Relaxed structures from a DFT study of In on Si's site in Si3N4 (P31c)

They can include metastable forms and reference structures, such as a clean host or a free molecule. Learned potentials proposed many of the starting structures, and made any amorphous part.

A periodic cell (InN48Si35, charge -1), relaxed in r2SCAN:
84
Lattice="3.8763 -6.7139 5.6197 -7.7525 0 5.6197 -3.8763 -6.7139 -5.6197" pbc="T T T"
N -3.851 -6.75 -3.977
N -2.687 -8.886 -2.592
N -6.341 -6.701 -2.575
N -2.566 -4.613 -2.581
N -5.058 -9.331 -1.306
N -8.787 -6.388 -1.262
N -1.02 -6.377 -1.26
N -1.148 -2.635 -1.273
Si -3.61 -8.376 -1.184
N -3.9 -6.66 -1.208
Si -5.526 -6.11 -1.152
Si -2.552 -5.58 -1.151
N -5.651 -4.385 -1.178
In -1.368 -10.08 -0.051
Si -6.175 -9.593 -0.003
Si -7.973 -7.254 0.006
Si -0.178 -7.219 0.003
Si -5.237 -3.248 0.032
Si -2.307 -2.884 0
N -6.332 -6.734 0.234
N -2.678 -4.567 0.23
N -2.84 -8.691 0.251
N -5.597 -9.021 1.549
N -8.77 -7.036 1.549
N -1.052 -7.021 1.514
N -1.693 -2.308 1.529
Si -2.6 -7.802 1.641
N -5.022 -4.053 1.553
Si -1.624 -0.566 1.648
Si 0.332 -11.758 1.7
Si -10.299 -7.865 1.65
Si -5.517 -7.286 1.663
N -3.91 -6.667 1.695
Si -3.572 -4.991 1.659
N -1.125 -10.947 1.789
N -0.04 -4.513 2.42
N -3.874 -11.18 2.5
N -7.726 -4.48 2.49
Si 1.532 -3.868 2.712
Si -4.096 -12.862 2.822
Si -5.225 -10.153 2.815
Si -7.973 -6.162 2.827
Si -0.235 -6.205 2.796
Si -6.17 -3.813 2.806
Si -1.357 -3.451 2.792
Si -9.072 -3.443 2.802
Si -2.307 -10.53 2.885
N -6.51 -11.31 3.035
N -2.654 -8.826 3.039
N 1.347 -6.882 3.014
N -2.642 -4.589 3.041
N -6.538 -2.131 3.031
N -6.331 -6.687 3.052
N 2.177 -4.628 4.056
N -4.975 -9.368 4.349
N -1.026 -6.393 4.349
N -5.539 -4.384 4.318
Si 2.225 -6.259 4.37
Si -6.463 -12.305 4.463
Si -3.545 -8.405 4.458
N -3.871 -6.705 4.477
Si -5.495 -6.113 4.464
Si -2.557 -5.58 4.461
Si -7.426 -1.721 4.461
N -7.567 -8.799 5.2
N -0.004 -8.944 5.312
N -3.864 -2.218 5.28
Si -6.146 -9.596 5.608
Si -0.221 -7.255 5.626
Si -5.202 -3.258 5.582
N -6.58 -11.285 5.849
N 1.43 -6.744 5.83
N -2.662 -4.567 5.845
N -6.49 -2.126 5.834
N -2.62 -8.787 5.856
N -6.308 -6.617 5.884
N -5.493 -9.044 7.128
N -5.029 -4.069 7.091
Si -5.507 -7.31 7.246
N -1.026 -7.002 7.162
Si -2.562 -7.809 7.279
N -3.884 -6.695 7.291
Si -3.576 -4.991 7.271
N -3.872 -6.756 10.076

A periodic cell (InN48Si35, charge +1), relaxed in r2SCAN:
84
Lattice="3.8763 -6.7139 5.6197 -7.7525 0 5.6197 -3.8763 -6.7139 -5.6197" pbc="T T T"
N -3.856 -6.683 -4.009
N -2.663 -8.841 -2.633
N -6.338 -6.683 -2.586
N -2.636 -4.55 -2.604
N -1.714 -11.236 -1.422
N -1.163 -6.453 -1.319
N -8.769 -6.335 -1.276
N -4.904 -9.396 -1.217
Si -3.512 -8.318 -1.23
N -3.927 -6.657 -1.203
Si -2.624 -5.529 -1.2
N -1.143 -2.612 -1.247
Si -5.545 -6.113 -1.149
N -5.638 -4.383 -1.144
Si -6.169 -9.592 -0.005
Si -0.878 -7.561 -0.043
Si -7.981 -7.254 -0.011
Si -2.288 -2.884 0.022
N -2.429 -8.548 0.135
Si -5.218 -3.25 0.082
N -6.34 -6.751 0.216
N -2.688 -4.561 0.223
In -2.705 -10.818 0.32
N -5.502 -9.02 1.511
N -8.777 -7.011 1.515
Si 0.285 -11.663 1.63
Si -10.305 -7.815 1.611
Si -5.526 -7.278 1.637
N -1.111 -6.964 1.56
N -5.025 -4.07 1.591
N -1.673 -2.283 1.551
Si -1.604 -0.544 1.647
N -1.163 -10.838 1.722
Si -2.606 -7.77 1.728
N -3.918 -6.674 1.677
Si -3.561 -4.984 1.665
N -3.809 -11.152 2.362
N 0.013 -4.484 2.425
N -7.738 -4.519 2.572
Si -4.093 -12.873 2.807
Si -5.206 -10.14 2.798
Si -7.994 -6.202 2.838
Si -0.203 -6.169 2.768
Si 1.583 -3.826 2.76
Si -1.306 -3.443 2.797
Si -6.178 -3.848 2.853
Si -9.064 -3.465 2.854
N -6.478 -11.294 3.001
Si -2.209 -10.487 2.953
N 1.386 -6.832 2.982
N -6.353 -6.735 3.022
N -2.612 -4.565 3.038
N -6.519 -2.15 3.044
N -2.65 -8.824 3.057
N -4.913 -9.425 4.344
N -0.99 -6.359 4.343
Si 2.268 -6.214 4.339
Si -6.459 -12.256 4.447
N -3.852 -6.705 4.45
Si -5.512 -6.204 4.425
Si -2.544 -5.573 4.446
N -5.578 -4.459 4.383
Si -3.527 -8.401 4.484
Si -7.413 -1.71 4.458
N 0.014 -8.943 5.336
N -3.858 -2.233 5.273
N -7.118 -8.26 5.369
Si -0.231 -7.265 5.615
Si -5.207 -3.283 5.602
Si -6.041 -9.589 5.651
N -6.276 -7.063 5.745
N -6.619 -11.194 5.796
N 1.415 -6.66 5.831
N -2.632 -4.568 5.84
N -6.472 -2.111 5.824
N -2.595 -8.785 5.864
N -5.016 -4.093 7.121
N -5.397 -9.097 7.176
N -1.026 -6.988 7.153
Si -2.552 -7.824 7.293
Si -5.474 -7.388 7.264
N -3.877 -6.703 7.274
Si -3.554 -5.007 7.25
N -3.848 -6.729 10.052

A periodic cell (InN48Si35, atomic moments summing to 0.7 μB), relaxed in r2SCAN:
84
Lattice="3.8763 -6.7139 5.6197 -7.7525 0 5.6197 -3.8763 -6.7139 -5.6197" pbc="T T T"
N -3.852 -6.75 -3.971
N -2.682 -8.884 -2.591
N -6.339 -6.696 -2.576
N -2.567 -4.611 -2.58
N -5.055 -9.335 -1.303
N -8.786 -6.387 -1.262
N -1.019 -6.378 -1.262
N -1.149 -2.634 -1.272
Si -3.612 -8.384 -1.191
N -3.898 -6.66 -1.212
Si -5.533 -6.104 -1.151
N -5.65 -4.383 -1.18
Si -2.544 -5.575 -1.15
In -1.367 -10.086 -0.058
Si -6.178 -9.594 -0.004
Si -7.972 -7.257 0.004
Si -0.182 -7.21 0.004
Si -5.236 -3.247 0.032
Si -2.308 -2.883 0
N -2.826 -8.683 0.247
N -6.329 -6.736 0.234
N -2.68 -4.569 0.232
N -5.594 -9.024 1.546
N -8.768 -7.033 1.547
N -1.047 -7.023 1.515
N -1.695 -2.31 1.531
Si -10.287 -7.868 1.649
Si -2.588 -7.802 1.65
N -5.024 -4.054 1.551
Si -1.633 -0.574 1.649
Si 0.332 -11.751 1.704
Si -5.525 -7.294 1.663
N -3.909 -6.671 1.697
Si -3.575 -4.981 1.661
N -1.127 -10.94 1.785
N -0.041 -4.513 2.42
N -3.876 -11.18 2.498
N -7.728 -4.479 2.487
Si 1.53 -3.868 2.705
Si -4.097 -12.862 2.821
Si -5.228 -10.154 2.811
Si -7.971 -6.16 2.823
Si -0.235 -6.2 2.8
Si -6.172 -3.813 2.805
Si -1.357 -3.452 2.792
Si -9.07 -3.441 2.804
Si -2.312 -10.533 2.887
N -6.515 -11.309 3.038
N -2.658 -8.827 3.038
N 1.347 -6.879 3.014
N -2.642 -4.593 3.043
N -6.541 -2.131 3.032
N -6.33 -6.689 3.052
N 2.181 -4.628 4.05
N -4.979 -9.368 4.347
N -5.542 -4.383 4.317
N -1.025 -6.394 4.35
Si 2.22 -6.258 4.372
Si -6.455 -12.303 4.463
Si -3.546 -8.41 4.461
N -3.872 -6.704 4.477
Si -5.5 -6.106 4.461
Si -2.549 -5.577 4.465
Si -7.427 -1.731 4.464
N -7.565 -8.796 5.189
N -0.004 -8.945 5.31
N -3.864 -2.218 5.277
Si -6.139 -9.599 5.612
Si -0.221 -7.257 5.627
Si -5.201 -3.258 5.579
N -6.589 -11.282 5.849
N 1.431 -6.743 5.831
N -2.662 -4.569 5.848
N -6.489 -2.125 5.836
N -2.621 -8.786 5.856
N -6.307 -6.625 5.88
N -5.498 -9.045 7.129
N -5.033 -4.07 7.087
Si -5.512 -7.316 7.248
N -1.025 -7.003 7.164
Si -2.554 -7.813 7.282
N -3.886 -6.696 7.297
Si -3.579 -4.984 7.272
N -3.871 -6.756 10.084

A periodic cell (InN48Si35, charge -3), relaxed in r2SCAN:
84
Lattice="3.8763 -6.7139 5.6197 -7.7525 0 5.6197 -3.8763 -6.7139 -5.6197" pbc="T T T"
N -3.866 -6.742 -3.962
N -2.699 -8.879 -2.62
N -6.345 -6.698 -2.574
N -2.554 -4.654 -2.567
N -5.04 -9.345 -1.268
N -8.756 -6.376 -1.25
N -1.157 -2.652 -1.268
Si -3.59 -8.385 -1.172
N -3.908 -6.666 -1.201
N -1.032 -6.407 -1.247
Si -5.53 -6.113 -1.153
Si -2.555 -5.596 -1.133
N -5.679 -4.39 -1.146
In -1.734 -10.425 -0.093
Si -6.19 -9.636 0.019
Si -0.25 -7.34 0.016
Si -7.95 -7.244 -0.002
Si -5.262 -3.249 0.047
Si -2.314 -2.873 0.016
N -2.779 -8.644 0.244
N -2.678 -4.573 0.248
N -6.321 -6.718 0.252
N -8.763 -7.053 1.542
N -5.602 -9.019 1.558
Si -10.308 -7.856 1.617
N -1.058 -7.014 1.555
N -5.026 -4.05 1.558
N -1.68 -2.346 1.562
Si 0.322 -11.743 1.703
Si -2.593 -7.804 1.661
Si -5.517 -7.285 1.675
N -3.912 -6.663 1.72
Si -3.571 -4.989 1.686
Si -1.629 -0.595 1.657
N -1.039 -10.814 1.862
N -3.807 -11.155 2.488
N -7.756 -4.49 2.467
N 0.005 -4.521 2.515
Si 1.604 -3.842 2.6
Si -4.111 -12.832 2.816
Si -5.186 -10.161 2.813
Si -7.994 -6.175 2.837
Si -0.234 -6.217 2.85
Si -6.212 -3.811 2.771
Si -9.104 -3.453 2.805
Si -1.333 -3.472 2.84
Si -2.261 -10.497 2.912
N -6.346 -11.389 3.004
N -6.577 -2.128 3.012
N -2.689 -8.811 3.069
N 1.323 -6.878 3.101
N -6.352 -6.7 3.061
N -2.634 -4.601 3.071
N -5.578 -4.383 4.26
N -5.027 -9.356 4.365
N -1.057 -6.405 4.39
Si 2.256 -6.026 4.401
Si -7.473 -1.679 4.438
Si -6.442 -12.305 4.472
Si -3.594 -8.396 4.484
N -3.909 -6.697 4.499
Si -5.538 -6.115 4.49
Si -2.586 -5.567 4.541
N -3.83 -2.179 5.187
N -0.028 -8.97 5.321
N -7.748 -8.947 5.25
Si -5.204 -3.175 5.429
Si -6.254 -9.613 5.613
Si -0.211 -7.273 5.638
N 1.452 -6.874 5.825
N -6.487 -2.062 5.767
N -6.549 -11.317 5.873
N -2.648 -8.793 5.869
N -6.366 -6.7 5.878
N -2.719 -4.57 5.912
N -5.087 -3.951 6.872
N -5.571 -9.055 7.148
N -1.031 -7.013 7.172
Si -2.6 -7.773 7.272
Si -5.56 -7.32 7.3
N -3.94 -6.708 7.29
Si -3.806 -4.942 7.515
N -4.927 -4.753 8.98
N -3.868 -6.732 10.111

A periodic cell (InN48Si35, charge -2, atomic moments summing to 0.5 μB), relaxed in r2SCAN:
84
Lattice="3.8763 -6.7139 5.6197 -7.7525 0 5.6197 -3.8763 -6.7139 -5.6197" pbc="T T T"
N -3.853 -6.751 -3.99
N -2.683 -8.875 -2.603
N -6.35 -6.696 -2.591
N -2.555 -4.633 -2.589
N -5.059 -9.295 -1.302
N -8.781 -6.395 -1.264
N -1.032 -6.397 -1.256
N -1.143 -2.656 -1.278
Si -3.597 -8.353 -1.186
N -3.921 -6.635 -1.247
Si -5.534 -6.097 -1.167
Si -2.556 -5.59 -1.154
N -5.676 -4.372 -1.157
In -1.796 -10.302 -0.016
Si -6.169 -9.598 -0.002
Si -7.966 -7.255 -0.002
Si -0.263 -7.326 0.015
Si -5.246 -3.235 0.038
Si -2.306 -2.891 -0.003
N -2.78 -8.488 0.228
N -6.329 -6.729 0.227
N -2.682 -4.571 0.231
N -5.59 -9.018 1.546
N -8.77 -7.046 1.539
N -1.68 -2.315 1.525
Si -10.302 -7.869 1.632
N -1.06 -6.978 1.553
N -5.017 -4.033 1.556
Si -1.619 -0.564 1.637
Si 0.325 -11.752 1.69
Si -2.6 -7.748 1.677
Si -5.52 -7.278 1.66
N -3.93 -6.629 1.744
Si -3.574 -4.969 1.672
N -1.098 -10.912 1.835
N -3.861 -11.164 2.531
N -7.73 -4.493 2.479
N 0.004 -4.505 2.501
Si 1.593 -3.861 2.741
Si -4.106 -12.849 2.821
Si -5.223 -10.149 2.82
Si -7.991 -6.175 2.833
Si -0.222 -6.199 2.821
Si -6.179 -3.826 2.796
Si -9.081 -3.458 2.788
Si -1.331 -3.442 2.815
Si -2.295 -10.507 2.902
N -6.461 -11.344 3.012
N 1.333 -6.924 3.026
N -6.353 -6.705 3.049
N -2.628 -4.577 3.05
N -6.538 -2.146 3.02
N -2.692 -8.81 3.051
N 2.528 -4.694 3.867
Si 2.282 -6.276 4.322
N -5.557 -4.399 4.309
N -5.045 -9.344 4.357
N -1.042 -6.4 4.357
Si -6.469 -12.314 4.46
Si -3.593 -8.405 4.475
N -3.895 -6.7 4.495
Si -5.532 -6.134 4.471
Si -2.57 -5.577 4.476
Si -7.417 -1.753 4.456
N -7.754 -8.938 5.289
N -0.004 -8.939 5.32
N -3.855 -2.216 5.26
Si -6.261 -9.615 5.608
Si -0.214 -7.242 5.622
Si -5.191 -3.259 5.554
N 1.452 -6.746 5.797
N -6.483 -2.143 5.824
N -6.565 -11.322 5.854
N -2.637 -8.785 5.858
N -6.36 -6.702 5.858
N -2.676 -4.566 5.856
N -5.037 -4.049 7.049
N -5.523 -9.07 7.118
Si -5.54 -7.343 7.234
N -1.03 -6.997 7.158
Si -2.576 -7.803 7.278
N -3.915 -6.706 7.293
Si -3.616 -4.989 7.306
N -3.839 -6.806 10.08

A periodic cell (InN48Si35, charge -5), relaxed in r2SCAN:
84
Lattice="3.8763 -6.7139 5.6197 -7.7525 0 5.6197 -3.8763 -6.7139 -5.6197" pbc="T T T"
N -3.773 -6.737 -3.968
N -2.611 -8.846 -2.596
N -6.305 -6.67 -2.616
N -2.606 -4.551 -2.636
N -5.086 -9.032 -1.46
N -1.657 -11.306 -1.355
N -1.018 -6.314 -1.287
N -1.098 -2.641 -1.319
Si -3.527 -8.306 -1.197
N -3.841 -6.586 -1.207
N -8.73 -6.421 -1.236
Si -5.478 -6.088 -1.174
Si -2.536 -5.471 -1.176
N -5.601 -4.352 -1.173
Si -0.226 -7.305 -0.052
Si -5.85 -9.77 0.017
Si -7.884 -7.326 0
Si -5.207 -3.189 0.033
Si -2.3 -2.646 -0.026
In -3.532 -11.08 0.201
N -2.825 -8.737 0.226
N -6.278 -6.706 0.222
N -2.676 -4.439 0.188
N -8.703 -7.041 1.531
N -1.046 -6.994 1.48
N -5.006 -4.038 1.55
N -1.612 -2.353 1.545
Si 0.247 -11.693 1.619
N -5.603 -8.978 1.635
Si -10.231 -7.862 1.64
Si -2.571 -7.844 1.584
Si -3.524 -4.945 1.614
N -1.239 -10.993 1.685
Si -5.475 -7.259 1.659
N -3.863 -6.635 1.678
Si -1.51 -0.632 1.678
N -7.724 -4.459 2.448
N -3.87 -11.161 2.637
N 0.011 -4.491 2.578
Si -4.078 -12.876 2.837
Si -0.249 -6.207 2.798
Si -7.963 -6.138 2.807
Si -6.154 -3.826 2.81
Si -9.086 -3.424 2.758
Si -1.319 -3.416 2.834
Si -2.244 -10.509 2.876
Si -5.242 -10.124 2.869
Si 1.625 -3.845 2.906
N -6.476 -11.348 3.013
N -2.666 -8.824 3.034
N 1.358 -6.851 3.021
N -6.317 -6.623 3.028
N -2.635 -4.549 3.032
N -6.509 -2.155 3.025
N -1.17 -6.521 4.238
N -5.541 -4.378 4.341
N -5.009 -9.368 4.391
N -3.933 -6.738 4.448
Si 2.311 -6.237 4.377
Si -2.615 -5.621 4.41
Si -6.411 -12.311 4.47
Si -3.572 -8.421 4.455
Si -5.527 -6.111 4.48
Si -7.374 -1.738 4.456
N -7.661 -8.829 5.107
N -0.044 -8.825 5.343
N -3.72 -2.282 5.339
Si -6.299 -9.584 5.575
Si -5.082 -3.284 5.631
N 1.712 -7.17 5.72
Si -0.128 -6.978 5.662
N -6.534 -11.301 5.838
N -2.868 -4.656 5.799
N -6.399 -2.125 5.816
N -2.664 -8.807 5.866
N -6.353 -6.61 5.879
N -5.562 -9.037 7.102
Si -5.554 -7.316 7.233
N -1.048 -7.024 7.224
N -5.036 -4.073 7.184
Si -2.569 -7.827 7.278
N -3.919 -6.74 7.299
Si -3.609 -5.034 7.285
N -3.784 -6.77 10.03

A periodic cell (InN48Si35, charge -4, atomic moments summing to 0.4 μB), relaxed in r2SCAN:
84
Lattice="3.8763 -6.7139 5.6197 -7.7525 0 5.6197 -3.8763 -6.7139 -5.6197" pbc="T T T"
N -3.802 -6.73 -3.981
N -2.645 -8.852 -2.602
N -6.311 -6.692 -2.598
N -2.625 -4.553 -2.632
N -1.611 -11.292 -1.404
N -5.076 -9.141 -1.404
N -1.023 -6.327 -1.289
N -1.121 -2.639 -1.304
Si -3.533 -8.329 -1.186
N -3.856 -6.617 -1.212
N -8.75 -6.426 -1.234
Si -5.485 -6.096 -1.168
Si -2.547 -5.505 -1.19
N -5.574 -4.361 -1.163
Si -0.223 -7.309 -0.051
Si -5.995 -9.684 0.015
Si -7.909 -7.301 0.009
Si -5.203 -3.2 0.046
Si -2.309 -2.757 -0.018
In -3.321 -11.008 0.224
N -2.808 -8.74 0.231
N -6.288 -6.718 0.224
N -2.68 -4.49 0.195
N -8.723 -7.046 1.537
N -1.043 -7 1.482
N -1.629 -2.338 1.531
Si 0.238 -11.689 1.613
N -5.592 -8.999 1.609
Si -10.26 -7.852 1.642
Si -2.561 -7.848 1.596
Si -3.535 -4.968 1.63
N -5.006 -4.046 1.56
N -1.263 -10.992 1.679
Si -5.477 -7.266 1.66
N -3.864 -6.654 1.684
Si -1.543 -0.608 1.656
N -7.734 -4.463 2.462
N 0.022 -4.495 2.543
N -3.859 -11.162 2.685
Si -0.228 -6.208 2.781
Si -7.965 -6.146 2.809
Si -6.166 -3.823 2.809
Si -9.1 -3.425 2.76
Si -1.312 -3.431 2.81
Si -4.079 -12.871 2.853
Si -2.241 -10.508 2.905
Si -5.233 -10.133 2.872
Si 1.632 -3.842 2.868
N -6.472 -11.345 3.015
N -2.656 -8.822 3.046
N 1.372 -6.848 3.013
N -6.314 -6.631 3.028
N -2.618 -4.568 3.028
N -6.517 -2.147 3.025
N -1.122 -6.51 4.249
N -5.544 -4.376 4.338
N -5.015 -9.337 4.378
Si 2.317 -6.223 4.354
Si -2.58 -5.615 4.418
Si -6.423 -12.304 4.473
Si -3.565 -8.413 4.463
N -3.906 -6.72 4.461
Si -5.516 -6.11 4.476
Si -7.394 -1.734 4.452
N -7.671 -8.838 5.109
N -3.764 -2.265 5.328
N -0.023 -8.844 5.356
Si -6.295 -9.576 5.574
Si -0.157 -7.046 5.648
Si -5.135 -3.27 5.619
N 1.633 -7.018 5.74
N -6.537 -11.294 5.841
N -2.767 -4.619 5.804
N -6.431 -2.119 5.821
N -2.646 -8.804 5.868
N -6.344 -6.616 5.871
N -5.556 -9.032 7.103
Si -5.538 -7.311 7.225
N -1.033 -7.004 7.209
N -5.014 -4.065 7.152
Si -2.561 -7.817 7.278
N -3.901 -6.72 7.283
Si -3.581 -5.017 7.274
N -3.797 -6.768 10.033

A periodic cell (InN48Si35, charge -1), relaxed in r2SCAN:
84
Lattice="3.8763 -6.7139 5.6197 -7.7525 0 5.6197 -3.8763 -6.7139 -5.6197" pbc="T T T"
N -3.883 -6.723 -3.974
N -2.645 -8.844 -2.627
N -6.326 -6.699 -2.592
N -2.628 -4.62 -2.589
N -1.582 -11.139 -1.318
N -5.1 -9.288 -1.328
N -8.8 -6.421 -1.297
N -1.035 -6.399 -1.269
N -1.172 -2.618 -1.28
Si -3.567 -8.467 -1.21
N -5.528 -4.469 -1.226
N -3.863 -6.759 -1.148
Si -5.498 -6.186 -1.141
Si -2.573 -5.604 -1.147
Si -1.353 -10.021 -0.011
Si -6.186 -9.595 -0.017
Si -8.019 -7.282 -0.018
Si -0.147 -7.233 -0.018
Si -5.251 -3.242 -0.019
Si -2.33 -2.885 -0.017
N -2.721 -9.068 0.084
N -6.4 -6.758 0.197
N -2.701 -4.56 0.214
N -1.157 -10.828 1.548
N -5.569 -9.017 1.527
N -8.809 -7.003 1.514
N -0.799 -6.868 1.48
N -1.7 -2.313 1.509
Si 0.31 -11.735 1.646
Si -10.321 -7.841 1.626
Si -5.605 -7.267 1.639
N -4.131 -6.503 1.649
Si -3.633 -4.925 1.647
N -5.039 -3.944 1.554
Si -1.636 -0.58 1.637
In -2.586 -7.794 1.679
N -3.875 -11.202 2.516
N -7.76 -4.468 2.497
N 0.035 -4.423 2.553
Si -4.093 -12.883 2.808
Si -5.219 -10.147 2.813
Si -8.015 -6.155 2.814
Si -0.144 -6.115 2.807
Si -6.195 -3.793 2.809
Si 1.618 -3.811 2.815
Si -9.117 -3.443 2.811
Si -1.358 -3.434 2.794
Si -2.284 -10.596 2.871
N -6.5 -11.311 3.017
N 1.48 -6.673 3.027
N -2.627 -4.594 3.008
N -6.41 -6.732 3.05
N -6.553 -2.12 3.061
N -2.58 -8.997 3.287
N -0.995 -6.379 4.327
N -5.559 -4.415 4.317
Si -6.438 -12.299 4.445
N -5.066 -9.335 4.356
N -3.842 -6.738 4.423
Si -5.474 -6.154 4.398
Si 2.284 -6.135 4.447
Si -2.542 -5.595 4.423
Si -3.572 -8.457 4.521
Si -7.451 -1.707 4.466
N -7.766 -8.944 5.325
N -0.014 -8.93 5.271
N -3.899 -2.252 5.304
Si -6.204 -9.599 5.629
Si -0.211 -7.247 5.601
Si -5.236 -3.296 5.606
N -6.546 -11.295 5.839
N -6.239 -6.762 5.79
N 1.433 -6.724 5.828
N -2.657 -4.579 5.816
N -6.516 -2.136 5.835
N -2.671 -8.843 5.915
N -1.012 -7.027 7.146
N -5.023 -4.104 7.135
N -5.574 -9.029 7.161
Si -3.545 -5.012 7.246
Si -2.545 -7.833 7.294
Si -5.483 -7.291 7.252
N -3.852 -6.709 7.27
N -3.856 -6.725 10.095

A periodic cell (InN48Si35, charge +1, atomic moments summing to 1.4 μB), relaxed in r2SCAN:
84
Lattice="3.8763 -6.7139 5.6197 -7.7525 0 5.6197 -3.8763 -6.7139 -5.6197" pbc="T T T"
N -3.883 -6.724 -3.939
N -2.643 -8.843 -2.621
N -6.324 -6.702 -2.584
N -2.631 -4.62 -2.58
N -1.596 -11.14 -1.323
N -5.09 -9.305 -1.326
N -8.796 -6.417 -1.292
N -1.034 -6.397 -1.275
N -1.173 -2.615 -1.278
Si -3.568 -8.475 -1.21
N -5.529 -4.469 -1.226
N -3.867 -6.758 -1.073
Si -5.515 -6.176 -1.136
Si -2.563 -5.59 -1.14
Si -1.349 -10.042 -0.007
Si -6.192 -9.602 -0.015
Si -8.021 -7.279 -0.019
Si -0.13 -7.217 -0.046
Si -5.256 -3.238 -0.027
Si -2.331 -2.876 -0.023
N -2.717 -9.075 0.085
N -6.391 -6.761 0.209
N -2.698 -4.559 0.222
N -1.159 -10.831 1.55
N -5.563 -9.03 1.526
N -8.808 -7.001 1.514
N -0.79 -6.825 1.464
N -5.052 -3.954 1.545
N -1.702 -2.312 1.509
Si -10.316 -7.838 1.624
Si -5.638 -7.303 1.647
Si -3.628 -4.879 1.648
Si -1.64 -0.578 1.643
Si 0.312 -11.733 1.655
In -2.543 -7.82 1.686
N -4.113 -6.52 1.664
N -3.878 -11.208 2.513
N -7.764 -4.46 2.492
N 0.036 -4.426 2.556
Si -4.095 -12.89 2.81
Si -5.224 -10.163 2.813
Si -8.021 -6.137 2.801
Si -0.126 -6.122 2.834
Si -6.205 -3.784 2.804
Si 1.638 -3.803 2.801
Si -9.119 -3.438 2.816
Si -1.368 -3.425 2.784
Si -2.288 -10.617 2.87
N -6.51 -11.315 3.018
N -6.408 -6.721 3.046
N 1.487 -6.681 3.024
N -2.624 -4.595 3.005
N -6.555 -2.113 3.059
N -2.588 -9.01 3.285
N -5.081 -9.335 4.349
N -3.851 -6.734 4.343
N -0.994 -6.385 4.325
N -5.559 -4.404 4.309
Si -6.434 -12.3 4.449
Si -5.49 -6.129 4.394
Si -2.529 -5.587 4.42
Si -3.587 -8.473 4.517
Si 2.285 -6.148 4.452
Si -7.451 -1.709 4.466
N -0.017 -8.929 5.27
N -3.894 -2.248 5.301
N -7.771 -8.938 5.353
Si -6.194 -9.611 5.641
Si -0.21 -7.25 5.611
Si -5.236 -3.289 5.598
N -6.556 -11.297 5.843
N -6.231 -6.757 5.784
N 1.433 -6.724 5.831
N -2.658 -4.585 5.811
N -6.517 -2.135 5.84
N -2.676 -8.834 5.906
N -1.012 -7.027 7.147
N -5.023 -4.105 7.124
N -5.577 -9.028 7.162
Si -5.48 -7.297 7.246
N -3.852 -6.71 7.235
Si -3.545 -5.012 7.243
Si -2.54 -7.833 7.292
N -3.854 -6.724 10.099

A periodic cell (InN48Si35, atomic moments summing to 0.7 μB), relaxed in r2SCAN:
84
Lattice="3.8763 -6.7139 5.6197 -7.7525 0 5.6197 -3.8763 -6.7139 -5.6197" pbc="T T T"
N -3.883 -6.723 -3.936
N -2.645 -8.839 -2.613
N -6.327 -6.702 -2.585
N -2.629 -4.621 -2.581
N -1.581 -11.14 -1.319
N -5.102 -9.288 -1.328
N -8.798 -6.419 -1.294
N -1.029 -6.397 -1.275
N -1.171 -2.618 -1.281
Si -3.569 -8.486 -1.197
N -5.532 -4.47 -1.225
N -3.867 -6.757 -1.074
Si -5.515 -6.178 -1.137
Si -2.555 -5.593 -1.14
Si -1.348 -10.03 -0.013
Si -6.193 -9.601 -0.025
Si -8.025 -7.282 -0.018
Si -0.141 -7.233 -0.027
Si -5.254 -3.237 -0.028
Si -2.328 -2.873 -0.021
N -2.721 -9.078 0.095
N -6.396 -6.76 0.207
N -2.699 -4.556 0.218
N -5.569 -9.03 1.525
N -8.808 -7.004 1.516
N -0.791 -6.843 1.468
N -5.048 -3.955 1.546
N -1.703 -2.31 1.509
N -1.157 -10.828 1.551
Si -10.318 -7.843 1.634
Si -5.63 -7.302 1.641
N -4.109 -6.523 1.646
Si -3.622 -4.886 1.646
Si -1.641 -0.581 1.642
Si 0.31 -11.73 1.653
In -2.532 -7.824 1.688
N -3.877 -11.208 2.513
N -7.762 -4.462 2.491
N 0.04 -4.417 2.553
Si -4.097 -12.888 2.808
Si -5.222 -10.162 2.814
Si -8.019 -6.144 2.805
Si -0.133 -6.107 2.805
Si -6.202 -3.786 2.806
Si 1.622 -3.807 2.817
Si -9.119 -3.439 2.811
Si -1.35 -3.428 2.788
Si -2.288 -10.609 2.867
N -6.504 -11.319 3.016
N -6.399 -6.717 3.041
N 1.486 -6.673 3.024
N -2.624 -4.592 3.005
N -6.554 -2.114 3.059
N -2.582 -9.009 3.292
N -0.993 -6.381 4.319
N -5.563 -4.405 4.315
Si -6.437 -12.299 4.45
N -5.075 -9.34 4.351
N -3.851 -6.735 4.351
Si -5.49 -6.134 4.399
Si 2.283 -6.135 4.449
Si -2.526 -5.589 4.418
Si -3.584 -8.476 4.515
Si -7.45 -1.708 4.468
N -7.769 -8.943 5.325
N -0.016 -8.929 5.27
N -3.899 -2.25 5.303
Si -6.21 -9.604 5.631
Si -0.209 -7.246 5.601
Si -5.24 -3.289 5.609
N -6.549 -11.298 5.844
N -6.233 -6.763 5.784
N 1.435 -6.725 5.83
N -2.664 -4.585 5.81
N -6.519 -2.131 5.841
N -2.677 -8.837 5.909
N -1.012 -7.028 7.144
N -5.023 -4.098 7.134
N -5.578 -9.03 7.16
Si -5.487 -7.297 7.25
N -3.854 -6.709 7.24
Si -3.55 -5.008 7.245
Si -2.542 -7.832 7.291
N -3.856 -6.726 10.1
